Relaxed structures: LuScSi

In LuScSi, every Lu atom was replaced by Y, La or Sm. Each began in the structure of LuScSi, and the atoms and the lattice relaxed within its symmetry.

LuScSi (I4/mmm), relaxed in BEEF-vdW (VASP):
{"group": "I4/mmm", "cell": {"a": 4.158, "c": 15.085}, "sites": [["Lu", "4e", 0, 0, 0.1769], ["Sc", "4c", 0, 0.5, 0], ["Si", "4e", 0, 0, 0.3692]]}

YScSi (I4/mmm), relaxed in PBEsol (VASP):
{"group": "I4/mmm", "cell": {"a": 4.167, "c": 15.263}, "sites": [["Sc", "4c", 0, 0.5, 0], ["Si", "4e", 0, 0, 0.3718], ["Y", "4e", 0, 0, 0.1769]]}

YScSi (I4/mmm), relaxed in BEEF-vdW (VASP):
{"group": "I4/mmm", "cell": {"a": 4.206, "c": 15.368}, "sites": [["Sc", "4c", 0, 0.5, 0], ["Si", "4e", 0, 0, 0.3719], ["Y", "4e", 0, 0, 0.1769]]}

LaScSi (I4/mmm), relaxed in PBEsol (VASP):
{"group": "I4/mmm", "cell": {"a": 4.282, "c": 15.929}, "sites": [["La", "4e", 0, 0, 0.1774], ["Sc", "4c", 0, 0.5, 0], ["Si", "4e", 0, 0, 0.3815]]}

LaScSi (I4/mmm), relaxed in BEEF-vdW (VASP):
{"group": "I4/mmm", "cell": {"a": 4.334, "c": 16.116}, "sites": [["La", "4e", 0, 0, 0.177], ["Sc", "4c", 0, 0.5, 0], ["Si", "4e", 0, 0, 0.3822]]}

SmScSi (I4/mmm), held on the lattice of LuScSi, spin-polarized, relaxed in PBEsol (VASP):
{"group": "I4/mmm", "cell": {"a": 4.107, "c": 14.971}, "sites": [["Sc", "4c", 0, 0.5, 0], ["Si", "4e", 0, 0, 0.3768], ["Sm", "4e", 0, 0, 0.1798]]}

SmScSi (I4/mmm), held on the lattice of LuScSi, spin-polarized, relaxed in r2SCAN (VASP):
{"group": "I4/mmm", "cell": {"a": 4.16, "c": 15.086}, "sites": [["Sc", "4c", 0, 0.5, 0], ["Si", "4e", 0, 0, 0.3775], ["Sm", "4e", 0, 0, 0.1797]]}
